Relaxed structures: TaNbO5

In TaNbO5, every Nb atom was replaced by V or Sb. Each began in the structure of TaNbO5, and the atoms and the lattice relaxed within its symmetry.

TaVO5 (Pm), held on the lattice of TaNbO5, relaxed in PBEsol (ABINIT):
{"group": "Pm", "cell": {"a": 3.832, "b": 3.846, "c": 6.762, "beta": 105.86}, "sites": [["O", "1a", 0.1811, 0, 0.8704], ["O", "1a", 0.5063, 0, 0.4811], ["O", "1a", 0.8043, 0, 0.1314], ["O", "1b", 0.3432, 0.5, 0.2012], ["O", "1b", 0.6324, 0.5, 0.7742], ["Ta", "1a", 0.6562, 0, 0.8162], ["V", "1a", 0.3766, 0, 0.2254]]}
